Relaxed structures from a DFT study of Co on Si's site in SiC (F-43m)

They can include metastable forms and reference structures, such as a clean host or a free molecule. Learned potentials proposed many of the starting structures, and made any amorphous part.

A periodic cell (C72CoSi71, charge +1), relaxed in r2SCAN:
144
Lattice="-8.7134 -6.535 6.535 -8.7134 -6.535 -6.535 8.7134 -6.535 6.535" pbc="T T T"
Si -6.529 -6.563 -4.351
C -7.62 -7.629 -3.259
C -5.45 -5.449 -3.273
Si -10.887 -8.708 -2.181
Si -6.529 -8.721 -2.169
Si -8.713 -6.535 -2.174
Si -4.357 -6.545 -2.178
C -11.976 -9.799 -1.094
C -7.623 -9.804 -1.087
C -3.263 -9.809 -1.086
C -9.803 -7.623 -1.09
C -5.443 -7.629 -1.085
C -3.27 -5.449 -1.094
Si -10.89 -10.892 -0.004
Si -6.536 -10.892 0.003
Si -2.184 -10.887 0.029
Si -8.713 -8.713 -0.001
Si -4.356 -8.714 0.01
Si 0 -8.709 0
Si -6.534 -6.535 0
Si -2.18 -6.535 0
Si -4.357 -4.357 -0.01
Si -0.001 -4.362 0
Si -2.186 -2.184 -0.029
Co 0 -0.007 -0.001
C -11.979 -11.982 1.087
C -7.626 -11.979 1.091
C -3.278 -11.976 1.095
C 1.088 -11.985 1.086
C -9.803 -9.803 1.086
C -5.45 -9.799 1.094
C -1.093 -9.795 1.094
C -7.624 -7.623 1.09
C -3.27 -7.621 1.094
C 1.089 -7.625 1.087
C -5.443 -5.442 1.086
C -1.089 -5.445 1.088
C -3.264 -3.263 1.086
C 1.093 -3.275 1.093
C -1.091 -1.088 1.088
Si -10.891 -13.074 2.178
Si -6.537 -13.066 2.178
Si -2.185 -13.041 2.185
Si -13.071 -10.899 2.172
Si -8.719 -10.893 2.176
Si -4.367 -10.883 2.187
Si -0.026 -10.887 2.184
Si -10.897 -8.721 2.168
Si -6.539 -8.708 2.18
Si -2.184 -8.703 2.186
Si 2.174 -8.716 2.173
Si -8.713 -6.535 2.173
Si -4.356 -6.525 2.178
Si 0 -6.535 2.178
Si -2.174 -4.355 2.173
Si 2.184 -4.367 2.185
Si 0.026 -2.184 2.184
C -11.975 -14.165 3.272
C -7.624 -14.156 3.267
C -3.264 -14.156 3.262
C -9.803 -11.983 3.266
C -5.451 -11.976 3.271
C -1.093 -11.977 3.276
C -11.985 -9.807 3.263
C -7.625 -9.797 3.272
C -3.271 -9.798 3.272
C 1.088 -9.808 3.262
C -9.807 -7.629 3.259
C -5.449 -7.622 3.273
C -1.09 -7.621 3.269
C 3.263 -7.629 3.263
C -3.263 -5.441 3.264
C 1.09 -5.449 3.268
C -1.088 -3.263 3.262
C 3.271 -3.273 3.272
Si -6.53 -15.239 4.349
Si -10.897 -10.902 4.349
Si 4.346 -8.722 4.348
Si -4.346 -4.348 4.349
Si -10.887 -15.251 4.362
Si -8.714 -13.07 4.356
Si -4.357 -13.06 4.357
Si -6.54 -10.889 4.361
Si -2.183 -10.884 4.367
Si 2.173 -10.897 4.355
Si -8.739 -8.719 4.35
Si -4.357 -8.707 4.363
Si -0.005 -8.713 4.358
Si -6.528 -6.506 4.351
Si -2.177 -6.531 4.358
Si 2.177 -6.539 4.357
Si 0.006 -4.358 4.357
Si 4.358 -4.364 4.363
C -7.62 -16.33 5.442
C -9.802 -14.16 5.447
C -5.443 -14.156 5.441
C -7.624 -11.98 5.447
C -3.27 -11.976 5.449
C 1.089 -11.983 5.446
C -9.807 -9.81 5.441
C -5.45 -9.797 5.447
C -1.09 -9.801 5.449
C 3.262 -9.806 5.441
C -7.622 -7.624 5.446
C -3.266 -7.622 5.448
C 1.088 -7.626 5.444
C 5.435 -7.63 5.44
C -5.435 -5.441 5.441
C -1.087 -5.444 5.444
C 3.266 -5.448 5.448
Si -6.529 -17.422 6.507
Si -4.357 -15.248 6.525
Si -6.534 -13.07 6.535
Si -2.179 -13.07 6.535
Si -4.356 -10.891 6.545
Si 0 -10.892 6.535
Si -2.177 -8.712 6.539
Si 2.177 -8.713 6.531
Si -4.351 -6.535 6.535
Si 0 -6.535 6.535
Si 4.351 -6.535 6.536
Si -6.528 -8.719 6.564
C -5.45 -16.343 7.621
C -3.27 -14.164 7.621
C -5.443 -11.984 7.628
C -1.089 -11.982 7.625
C -3.263 -9.806 7.63
C 1.09 -9.801 7.622
C -5.435 -7.629 7.63
C -1.088 -7.626 7.627
C 3.266 -7.623 7.623
Si -4.357 -13.08 8.713
Si -2.173 -10.897 8.716
Si 2.184 -10.884 8.703
Si -4.346 -8.722 8.722
Si 0.005 -8.713 8.713
Si 4.358 -8.707 8.707
C -3.263 -11.984 9.808
C 1.094 -11.977 9.794
C -1.087 -9.809 9.809
C 3.271 -9.798 9.798
Si -2.185 -13.099 10.886
Si 0.027 -10.887 10.887
C -1.088 -11.985 11.984

A periodic cell (C72CoSi71, charge -2, atomic moments summing to 2.4 μB), relaxed in r2SCAN:
144
Lattice="-8.7134 -6.535 6.535 -8.7134 -6.535 -6.535 8.7134 -6.535 6.535" pbc="T T T"
Si -6.548 -6.516 -4.369
C -7.625 -7.625 -3.268
C -5.432 -5.447 -3.252
Si -10.894 -8.716 -2.183
Si -6.54 -8.708 -2.185
Si -8.714 -6.535 -2.189
Si -4.355 -6.532 -2.175
C -11.983 -9.803 -1.089
C -7.622 -9.805 -1.088
C -3.283 -9.787 -1.088
C -9.801 -7.627 -1.091
C -5.452 -7.62 -1.088
C -3.262 -5.448 -1.085
Si -10.898 -10.893 0
Si -6.531 -10.892 -0.001
Si -2.167 -10.903 -0.02
Si -8.714 -8.716 -0.001
Si -4.36 -8.709 -0.004
Si -0.001 -8.724 -0.001
Si -6.542 -6.535 -0.001
Si -2.173 -6.535 -0.001
Si -4.36 -4.361 0.003
Si -0.001 -4.346 0
Si -2.167 -2.167 0.019
Co -0.001 0 -0.001
C -11.985 -11.981 1.089
C -7.623 -11.986 1.084
C -3.267 -11.981 1.089
C -9.806 -9.805 1.087
C -5.445 -9.803 1.088
C -1.09 -9.803 1.089
C -7.627 -7.627 1.089
C -3.262 -7.623 1.084
C 1.086 -7.625 1.091
C -5.453 -5.45 1.087
C -1.088 -5.445 1.091
C -3.283 -3.284 1.087
C 1.089 -3.267 1.089
C 1.156 -11.914 1.157
C -1.157 -1.157 1.157
Si -10.898 -13.07 2.177
Si -6.531 -13.071 2.177
Si -2.167 -13.09 2.166
Si -13.075 -10.889 2.181
Si -8.712 -10.896 2.173
Si -4.35 -10.897 2.173
Si 0.019 -10.904 2.166
Si -10.888 -8.708 2.184
Si -6.535 -8.716 2.182
Si -2.174 -8.72 2.172
Si 2.179 -8.717 2.181
Si -8.714 -6.535 2.188
Si -4.355 -6.539 2.173
Si -0.001 -6.535 2.18
Si -2.181 -4.353 2.18
Si 2.173 -4.35 2.172
Si -0.02 -2.167 2.166
C -11.983 -14.159 3.267
C -7.623 -14.158 3.264
C -3.283 -14.158 3.283
C -9.806 -11.983 3.264
C -5.445 -11.982 3.267
C -1.09 -11.981 3.267
C -11.979 -9.801 3.268
C -7.629 -9.819 3.251
C -3.265 -9.804 3.266
C 1.084 -9.786 3.283
C -9.803 -7.625 3.267
C -5.432 -7.623 3.251
C -1.092 -7.623 3.269
C 3.268 -7.624 3.267
C -3.27 -5.447 3.267
C 1.091 -5.447 3.269
C -1.086 -3.284 3.283
C 3.264 -3.266 3.266
Si -2.174 -10.897 4.35
Si -10.894 -15.252 4.353
Si -6.541 -15.255 4.362
Si -8.714 -13.07 4.354
Si -4.36 -13.074 4.36
Si -10.888 -10.886 4.362
Si -6.535 -10.888 4.353
Si 2.179 -10.889 4.352
Si -8.695 -8.702 4.368
Si -4.362 -8.717 4.352
Si 0.002 -8.709 4.36
Si 4.363 -8.709 4.361
Si -6.548 -6.555 4.368
Si -2.184 -6.536 4.357
Si 2.183 -6.534 4.357
Si -4.365 -4.361 4.361
Si -0.003 -4.361 4.361
Si 4.361 -4.353 4.353
C -7.625 -16.338 5.445
C -9.801 -14.16 5.442
C -5.452 -14.158 5.45
C -7.628 -11.98 5.443
C -3.262 -11.985 5.447
C 1.086 -11.978 5.444
C -9.804 -9.803 5.445
C -5.432 -9.819 5.447
C -1.092 -9.8 5.447
C 3.268 -9.803 5.446
C -7.558 -7.692 5.377
C -3.272 -7.625 5.444
C 1.09 -7.62 5.45
C 5.446 -7.625 5.445
C -1.092 -5.451 5.45
C -5.448 -5.445 5.445
C 3.27 -5.445 5.445
Si -4.355 -15.244 6.538
Si -6.542 -13.07 6.534
Si -2.173 -13.07 6.534
Si -4.355 -10.896 6.531
Si -0.001 -10.89 6.534
Si -6.548 -8.702 6.515
Si -2.185 -8.713 6.534
Si 2.183 -8.713 6.535
Si -4.37 -6.535 6.534
Si -0.001 -6.535 6.534
Si 4.368 -6.535 6.534
Si -6.547 -17.438 6.554
C -5.433 -16.322 7.622
C -3.262 -14.155 7.622
C -5.453 -11.983 7.619
C -1.088 -11.979 7.624
C -3.27 -9.803 7.623
C 1.091 -9.8 7.622
C -5.448 -7.625 7.624
C -1.092 -7.62 7.619
C 3.27 -7.625 7.624
Si -4.36 -13.067 8.708
Si -2.18 -10.889 8.717
Si 2.173 -10.897 8.719
Si -4.365 -8.709 8.708
Si -0.003 -8.709 8.708
Si 4.361 -8.717 8.716
C -3.283 -11.982 9.786
C 1.088 -11.981 9.802
C -1.086 -9.787 9.786
C 3.264 -9.804 9.803
Si -2.167 -13.051 10.903
Si -0.02 -10.904 10.902
C -1.157 -11.914 11.912

A periodic cell (C72CoSi71, atomic moments summing to 0.8 μB), relaxed in r2SCAN:
144
Lattice="-8.7134 -6.535 6.535 -8.7134 -6.535 -6.535 8.7134 -6.535 6.535" pbc="T T T"
C -9.863 -7.618 -5.417
Si -8.711 -8.699 -4.365
Si -6.527 -6.555 -4.364
C -9.806 -9.796 -3.272
C -5.444 -9.802 -3.266
C -7.622 -7.625 -3.268
C -5.446 -5.447 -3.271
Si -4.36 -10.893 -2.173
Si -10.896 -8.705 -2.181
Si -6.535 -8.714 -2.176
Si -8.715 -6.536 -2.181
Si -4.355 -6.54 -2.179
C -11.976 -9.8 -1.091
C -7.626 -9.803 -1.089
C -3.27 -9.804 -1.084
C -9.801 -7.625 -1.09
C -5.446 -7.625 -1.088
C -3.267 -5.444 -1.094
Si -4.367 -13.068 0.003
Si -10.89 -10.891 0
Si -6.537 -10.891 0.001
Si -2.189 -10.902 0.018
Si -8.713 -8.713 0.001
Si -4.359 -8.712 0.004
Si -0.001 -8.717 -0.001
Si -6.536 -6.536 0.001
Si -2.175 -6.534 -0.006
Si -4.36 -4.358 -0.005
Si 0 -4.348 0.001
Si -2.194 -2.168 -0.006
C -11.975 -11.983 1.09
C -7.626 -11.981 1.09
C -3.288 -11.979 1.098
C 1.112 -11.981 1.085
C -9.802 -9.802 1.09
C -5.452 -9.8 1.091
C -1.093 -9.805 1.087
C -7.625 -7.624 1.092
C -3.26 -7.624 1.082
C 1.083 -7.625 1.089
C -5.445 -5.445 1.087
C -1.089 -5.442 1.085
C -3.276 -3.268 1.089
C 1.092 -3.259 1.087
Si -4.359 -15.243 2.182
Si -10.887 -13.071 2.182
Si -6.537 -13.069 2.18
Si -2.201 -13.062 2.186
Si -13.068 -10.894 2.173
Si -8.712 -10.889 2.181
Si -4.367 -10.889 2.182
Si -0.018 -10.909 2.166
Si -10.893 -8.715 2.177
Si -6.531 -8.705 2.182
Si -2.179 -8.715 2.176
Si 2.172 -8.718 2.17
Si -8.713 -6.536 2.182
Si -4.345 -6.532 2.167
Si -0.005 -6.534 2.176
Si -2.178 -4.353 2.172
Si 2.176 -4.353 2.18
C -11.973 -14.163 3.272
C -7.624 -14.16 3.269
C -3.286 -14.152 3.282
C -9.8 -11.979 3.27
C -5.453 -11.978 3.272
C -1.097 -11.985 3.271
C -11.985 -9.802 3.267
C -7.621 -9.797 3.271
C -3.269 -9.804 3.267
C 1.085 -9.814 3.258
C -9.806 -7.625 3.268
C -5.428 -7.616 3.253
C -1.091 -7.626 3.265
C 3.259 -7.628 3.263
C -3.262 -5.443 3.263
C 1.085 -5.445 3.265
Si -10.888 -15.253 4.365
Si -6.534 -15.248 4.357
Si -8.71 -13.068 4.358
Si -4.369 -13.066 4.367
Si -10.889 -10.887 4.357
Si -6.535 -10.888 4.363
Si -2.18 -10.893 4.357
Si 2.172 -10.899 4.354
Si -8.713 -8.7 4.364
Si -4.356 -8.711 4.353
Si -0.004 -8.719 4.351
Si 4.345 -8.717 4.352
Si -6.514 -6.529 4.35
Si -2.177 -6.535 4.355
Si 2.172 -6.536 4.353
Si -4.347 -4.353 4.353
Si -0.001 -4.353 4.354
C -7.621 -16.34 5.445
C -9.797 -14.159 5.445
C -3.268 -11.981 5.448
C 1.087 -11.985 5.446
C -9.805 -9.792 5.449
C -5.436 -9.806 5.449
C -1.09 -9.805 5.446
C 3.26 -9.807 5.441
C -7.559 -7.626 5.416
C -3.264 -7.627 5.445
C 1.085 -7.629 5.441
C 5.423 -7.628 5.443
C -5.425 -5.445 5.437
C -1.089 -5.445 5.444
C 3.26 -5.448 5.444
C -9.832 -18.515 5.452
C -5.454 -14.159 5.452
C -7.625 -11.976 5.45
Si -6.527 -17.439 6.514
Si -4.357 -15.249 6.531
Si -6.539 -13.068 6.54
Si -2.178 -13.073 6.534
Si -4.353 -10.895 6.54
Si -0.001 -10.895 6.535
Si -6.52 -8.705 6.54
Si -2.175 -8.715 6.536
Si 2.174 -8.715 6.533
Co -8.713 -6.573 6.531
Si -4.348 -6.534 6.533
Si -0.001 -6.537 6.535
C -5.446 -16.342 7.62
C -3.269 -14.161 7.623
C -5.447 -11.979 7.629
C -1.088 -11.986 7.624
C -3.261 -9.807 7.628
C 1.088 -9.805 7.623
C -5.425 -7.629 7.627
C -1.087 -7.628 7.628
C 3.262 -7.626 7.624
Si -4.36 -13.076 8.714
Si -2.173 -10.899 8.715
Si 2.179 -10.892 8.712
Si -4.346 -8.718 8.718
Si 0.003 -8.719 8.718
C -3.27 -11.981 9.805
C 1.097 -11.985 9.799
C -1.087 -9.814 9.812
C 3.268 -9.803 9.802
Si -2.189 -13.089 10.898
Si 0.016 -10.911 10.904

A periodic cell (C36CoSi35, net moment 1 μB), relaxed in HSE06:
72
Lattice="0 -4.3567 8.7134 8.7134 0 4.3567 -4.3567 8.7134 0" pbc="T T T"
C 1.119 1.1 1.093
C -1.094 3.269 1.091
Si 2.189 -0.02 2.175
Si -0.019 2.166 2.172
Si -2.185 4.362 2.177
Si 0 6.528 2.177
C 1.09 -1.087 3.269
C -1.097 1.088 3.277
C 3.266 1.09 3.263
C 1.091 3.26 3.256
C -1.091 5.443 3.265
C 3.267 5.452 3.27
C 1.077 7.619 3.267
Si 0.005 4.352 4.344
Si 0.001 0 4.361
Si 4.352 0 4.358
Si -2.181 2.182 4.362
Si 2.177 2.178 4.353
Si 6.522 2.177 4.378
Si 4.355 4.364 4.358
Si -2.175 6.537 4.356
Si 2.17 6.544 4.354
Co 4.361 8.684 4.355
C 3.269 -1.091 5.447
C 1.092 1.089 5.445
C -1.074 3.268 5.43
C 3.263 3.272 5.443
C -3.26 5.444 5.44
C 1.092 5.442 5.439
C 5.443 5.457 5.443
C 5.425 1.094 5.454
C 3.204 7.639 5.477
Si 0.02 -2.19 6.544
Si 4.369 -2.173 6.533
Si 2.182 0.002 6.534
Si 6.512 0.011 6.549
Si 0 2.177 6.532
Si 4.347 2.186 6.54
Si -2.155 4.36 6.521
Si 2.179 4.361 6.533
Si 4.356 6.555 6.527
C 1.099 -1.092 7.624
C 5.435 -1.084 7.641
C -1.082 1.081 7.625
C 3.265 1.09 7.628
C -3.202 3.271 7.587
C 1.091 3.266 7.621
C 5.442 3.271 7.626
C -1.068 5.445 7.613
C 3.267 5.454 7.619
Si 2.193 -2.188 8.693
Si 6.537 -2.173 8.716
Si 0.003 -0.006 8.713
Si 4.351 0.002 8.722
Si -2.169 2.184 8.71
Si 2.177 2.178 8.714
Si 0.008 4.355 8.712
Si 4.355 4.362 8.713
C 5.45 -3.266 9.804
C 3.267 -1.092 9.806
C 7.628 -1.095 9.812
C 1.09 1.084 9.802
C 5.443 1.091 9.813
C -1.077 3.26 9.799
C 3.267 3.268 9.801
Si 4.359 -2.178 10.892
Si 2.181 -0.001 10.891
Si 6.536 -0.002 10.897
Si 4.358 2.192 10.9
Si 2.171 4.339 10.896
C 7.59 -3.256 11.982
C 5.442 -1.088 11.985

A periodic cell (C36CoSi35, charge -1, net moment 4 μB), relaxed in HSE06:
72
Lattice="0 -4.3567 8.7134 8.7134 0 4.3567 -4.3567 8.7134 0" pbc="T T T"
C 1.143 1.151 1.106
C -1.095 3.281 1.09
Si 2.176 -0.01 2.163
Si -0.008 2.184 2.163
Si -2.183 4.363 2.18
Si 0.006 6.539 2.184
C 1.086 -1.092 3.261
C -1.092 1.092 3.253
C 3.268 1.088 3.264
C 1.09 3.273 3.263
C -1.09 5.449 3.269
C 3.261 5.45 3.274
C 1.091 7.625 3.274
Si -0.001 0.007 4.341
Si 2.179 2.182 4.35
Si 6.528 2.195 4.349
Si 4.361 0.003 4.357
Si -2.176 2.175 4.356
Si -0.001 4.352 4.354
Si 4.351 4.37 4.358
Si -2.182 6.536 4.36
Si 2.177 6.536 4.38
Co 4.345 8.698 4.351
C 3.269 -1.087 5.445
C 1.093 1.092 5.437
C 5.442 1.095 5.446
C -1.079 3.263 5.43
C 3.265 3.269 5.446
C 1.076 5.428 5.443
C -3.266 5.444 5.452
C 5.444 5.445 5.45
C 3.196 7.554 5.514
Si -0.006 -2.168 6.537
Si 2.18 0.005 6.531
Si 6.532 -0.019 6.527
Si -0.002 2.173 6.532
Si 4.358 2.18 6.535
Si -2.174 4.339 6.539
Si 2.175 4.355 6.54
Si 0.003 6.531 6.535
Si 4.333 6.531 6.532
C 1.1 -1.083 7.617
C 5.43 -1.089 7.634
C -1.069 1.068 7.626
C 3.267 1.094 7.626
C -3.181 3.209 7.587
C 1.088 3.26 7.627
C 5.445 3.267 7.628
C -1.082 5.441 7.618
C 3.268 5.424 7.643
Si 2.19 -2.173 8.697
Si 6.534 -2.178 8.712
Si 0.011 -0.007 8.712
Si 4.356 -0.001 8.714
Si -2.171 2.167 8.703
Si 2.182 2.181 8.724
Si -0.001 4.354 8.713
Si 4.356 4.351 8.731
C 5.441 -3.269 9.801
C 3.271 -1.082 9.801
C 7.628 -1.076 9.782
C 1.091 1.088 9.807
C 5.446 1.084 9.797
C -1.082 3.257 9.801
C 3.271 3.264 9.822
Si 4.358 -2.171 10.89
Si 2.185 0.004 10.894
Si 6.539 0 10.889
Si 4.375 2.181 10.911
Si 2.189 4.372 10.913
C 7.575 -3.173 11.948
C 5.428 -1.069 11.982

A periodic cell (C36CoSi35, charge -2, net moment 3 μB), relaxed in HSE06:
72
Lattice="0 -4.3567 8.7134 8.7134 0 4.3567 -4.3567 8.7134 0" pbc="T T T"
Co 0.001 0 0
C -1.086 3.271 1.09
C 1.17 1.166 1.167
Si 2.174 0.018 2.171
Si 0.023 2.173 2.167
Si -2.176 4.359 2.173
Si 2.185 4.36 2.185
Si 0 6.541 2.18
C 1.092 -1.089 3.27
C -1.084 1.096 3.263
C 3.284 1.089 3.285
C 1.091 3.285 3.279
C -1.088 5.446 3.269
C 3.261 5.449 3.272
C 1.085 7.625 3.27
Si 0 0.006 4.344
Si 6.545 2.176 4.337
Si 4.367 0.004 4.364
Si -2.173 2.173 4.356
Si 2.183 2.184 4.353
Si 0.003 4.356 4.361
Si 4.353 4.371 4.355
Si -2.183 6.535 4.358
Si 2.185 6.547 4.378
C 3.269 -1.09 5.448
C 1.093 1.091 5.443
C -1.079 3.266 5.43
C -3.269 5.442 5.441
C 1.074 5.435 5.447
C 5.446 5.444 5.448
C 5.45 1.091 5.45
C 3.268 3.271 5.45
C 3.191 7.547 5.524
Si -0.019 -2.185 6.539
Si 2.175 -0.005 6.537
Si 6.548 -0.016 6.528
Si -0.004 2.176 6.533
Si 4.363 2.178 6.533
Si -2.19 4.336 6.542
Si 2.176 4.361 6.539
Si -0.001 6.53 6.541
Si 4.34 6.544 6.529
C -3.19 3.188 7.547
C 1.095 -1.094 7.623
C 5.431 -1.087 7.631
C -1.074 1.071 7.625
C 3.266 1.09 7.622
C 1.087 3.263 7.623
C 5.449 3.265 7.625
C -1.093 5.441 7.619
C 3.27 5.429 7.64
Si 2.174 -2.19 8.732
Si 6.53 -2.178 8.711
Si 0.006 -0.009 8.71
Si 4.359 -0.002 8.715
Si -2.186 2.185 8.696
Si 2.179 2.179 8.718
Si 4.354 4.349 8.723
Si -0.012 4.358 8.709
C 5.428 -3.272 9.787
C 3.276 -1.071 9.802
C 7.627 -1.075 9.782
C 1.09 1.087 9.805
C 5.443 1.078 9.785
C -1.087 3.265 9.802
C 3.266 3.259 9.806
Si 4.356 -2.173 10.891
Si 6.535 0.002 10.886
Si 4.375 2.183 10.903
Si 2.184 4.375 10.9
C 7.544 -3.188 11.901
C 5.431 -1.07 11.982

A periodic cell (C36CoSi35, charge -3, net moment 2 μB), relaxed in HSE06:
72
Lattice="0 -4.3567 8.7134 8.7134 0 4.3567 -4.3567 8.7134 0" pbc="T T T"
C -1.086 3.269 1.091
C 1.176 1.163 1.166
Si 2.177 0.017 2.169
Si 0.024 2.168 2.164
Si -2.177 4.357 2.174
Si 2.185 4.36 2.184
Si 0 6.539 2.179
C 1.093 -1.09 3.269
C -1.084 1.096 3.263
C 3.283 1.088 3.285
C 1.091 3.283 3.276
C -1.088 5.444 3.268
C 3.259 5.451 3.271
C 1.081 7.625 3.27
Si -0.001 0.006 4.344
Si 6.543 2.174 4.337
Si 4.366 0.006 4.365
Si -2.172 2.173 4.357
Si 2.183 2.183 4.353
Si 0.004 4.354 4.359
Si 4.352 4.374 4.355
Si -2.182 6.534 4.357
Si 2.181 6.549 4.377
C 3.269 -1.092 5.448
C 1.093 1.09 5.442
C -1.078 3.267 5.43
C 3.266 3.272 5.45
C -3.268 5.442 5.443
C 1.072 5.433 5.445
C 5.445 5.444 5.45
C 5.447 1.093 5.452
C 3.185 7.55 5.521
Si -0.02 -2.19 6.542
Si 4.359 -2.182 6.542
Si 2.176 -0.004 6.536
Si 6.547 -0.014 6.526
Si -0.004 2.174 6.533
Si 4.36 2.18 6.534
Si -2.188 4.337 6.545
Si 2.175 4.364 6.539
Si 4.338 6.547 6.526
C -3.185 3.189 7.549
C 1.098 -1.097 7.621
C 5.432 -1.083 7.634
C -1.071 1.07 7.626
C 3.266 1.09 7.622
C 1.088 3.263 7.621
C 5.448 3.266 7.627
C -1.088 5.442 7.618
C 3.27 5.432 7.639
Co 0.002 -4.354 8.713
Si 2.177 -2.194 8.731
Si 6.53 -2.176 8.712
Si 0.008 -0.012 8.708
Si 4.359 0.002 8.717
Si -2.184 2.184 8.695
Si 2.178 2.178 8.718
Si -0.01 4.359 8.707
Si 4.352 4.352 8.724
C 5.428 -3.27 9.786
C 3.277 -1.071 9.802
C 7.627 -1.076 9.785
C 1.09 1.084 9.803
C 5.444 1.081 9.788
C -1.083 3.263 9.801
C 3.264 3.259 9.807
Si 4.356 -2.173 10.892
Si 6.535 0.003 10.888
Si 4.374 2.186 10.907
Si 2.18 4.375 10.902
C 7.538 -3.19 11.902
C 5.431 -1.068 11.984

A periodic cell (C36CoSi35, charge -1, net moment 4 μB), relaxed in HSE06:
72
Lattice="0 -4.3567 8.7134 8.7134 0 4.3567 -4.3567 8.7134 0" pbc="T T T"
Co 0 0.002 0
C 1.161 1.142 1.144
C -1.087 3.267 1.089
Si 2.185 0.008 2.18
Si 0.014 2.174 2.171
Si -2.177 4.357 2.176
Si 2.184 4.36 2.182
Si 0.001 6.537 2.179
C 1.091 -1.09 3.267
C -1.086 1.093 3.262
C 3.283 1.088 3.281
C 1.094 3.277 3.273
C -1.089 5.445 3.266
C 3.265 5.452 3.27
C 1.086 7.622 3.268
Si 0 0.003 4.348
Si 6.533 2.182 4.349
Si 4.365 0.001 4.363
Si -2.174 2.177 4.355
Si 2.183 2.181 4.355
Si 0.003 4.354 4.355
Si 4.353 4.369 4.358
Si -2.181 6.534 4.357
Si 2.175 6.537 4.367
C 3.268 -1.091 5.447
C 1.093 1.088 5.442
C -1.079 3.266 5.432
C 3.268 3.271 5.449
C -3.268 5.444 5.445
C 1.077 5.437 5.445
C 5.446 5.448 5.448
C 5.446 1.092 5.451
C 3.2 7.572 5.5
Si -0.011 -2.184 6.539
Si 2.178 -0.003 6.536
Si 6.534 -0.007 6.537
Si 0 2.175 6.531
Si 4.359 2.179 6.535
Si -2.177 4.346 6.532
Si 2.176 4.36 6.536
Si -0.001 6.532 6.538
Si 4.346 6.541 6.531
C 1.094 -1.095 7.623
C 5.432 -1.088 7.632
C -1.074 1.076 7.625
C 3.266 1.091 7.624
C -3.199 3.214 7.571
C 1.087 3.265 7.623
C 5.447 3.268 7.625
C -1.092 5.444 7.619
C 3.267 5.436 7.634
Si 2.183 -2.18 8.722
Si 6.53 -2.177 8.713
Si 0.007 -0.009 8.712
Si 4.357 0.002 8.716
Si -2.175 2.177 8.705
Si 2.179 2.179 8.716
Si -0.008 4.357 8.708
Si 4.355 4.353 8.721
C 5.429 -3.269 9.79
C 3.276 -1.075 9.803
C 7.625 -1.081 9.791
C 1.09 1.087 9.803
C 5.447 1.086 9.794
C -1.086 3.263 9.803
C 3.265 3.264 9.806
Si 4.357 -2.172 10.893
Si 6.536 0.002 10.89
Si 4.367 2.184 10.899
Si 2.172 4.366 10.891
C 7.553 -3.213 11.926
C 5.434 -1.073 11.984

A periodic cell (C36CoSi35, net moment 1 μB), relaxed in DD-RSH-CAM:
72
Lattice="0 -4.3567 8.7134 8.7134 0 4.3567 -4.3567 8.7134 0" pbc="T T T"
C -1.091 3.269 1.092
C 1.174 1.175 1.179
Si 2.197 -0.018 2.194
Si -0.018 2.187 2.197
Si -2.185 4.362 2.179
Si 2.182 4.364 2.183
Si 0.001 6.532 2.176
C 1.091 -1.089 3.272
C -1.095 1.089 3.273
C 3.276 1.09 3.276
C 1.098 3.274 3.271
C -1.088 5.444 3.262
C 3.271 5.454 3.273
C 1.087 7.621 3.267
Si 0.005 4.356 4.349
Si 0.001 0.004 4.354
Si 4.361 -0.002 4.362
Si -2.179 2.178 4.361
Si 2.181 2.18 4.361
Si 6.516 2.19 4.378
Si 4.354 4.369 4.363
Si -2.173 6.532 4.354
Si 2.175 6.539 4.365
Co 4.362 8.685 4.354
C 3.271 -1.093 5.445
C 1.092 1.087 5.444
C -1.071 3.268 5.423
C 3.268 3.27 5.448
C -3.26 5.442 5.438
C 1.088 5.438 5.443
C 5.444 5.455 5.446
C 5.438 1.088 5.454
C 3.185 7.584 5.531
Si 0.022 -2.171 6.515
Si 2.183 0 6.53
Si -0.001 2.177 6.53
Si 4.353 2.18 6.54
Si -2.162 4.342 6.516
Si 2.18 4.358 6.536
Si 0.005 6.533 6.534
Si 4.349 6.54 6.542
Si 6.516 -0.007 6.556
C -3.185 3.22 7.539
C 1.097 -1.094 7.621
C 5.424 -1.089 7.64
C -1.078 1.075 7.623
C 3.262 1.088 7.625
C 1.087 3.264 7.621
C 5.444 3.266 7.627
C -1.083 5.44 7.614
C 3.267 5.438 7.635
Si 2.198 -2.175 8.694
Si 6.532 -2.177 8.711
Si 0.005 -0.005 8.711
Si 4.35 -0.001 8.716
Si -2.175 2.181 8.699
Si 2.176 2.177 8.712
Si -0.003 4.353 8.706
Si 4.357 4.353 8.717
C 5.437 -3.266 9.796
C 3.269 -1.082 9.81
C 7.621 -1.084 9.796
C 1.09 1.085 9.802
C 5.44 1.079 9.797
C -1.085 3.264 9.799
C 3.267 3.261 9.802
Si 4.357 -2.177 10.893
Si 6.535 0.003 10.892
Si 4.37 2.18 10.89
Si 2.164 4.339 10.876
C 7.535 -3.179 11.895
C 5.436 -1.08 11.982
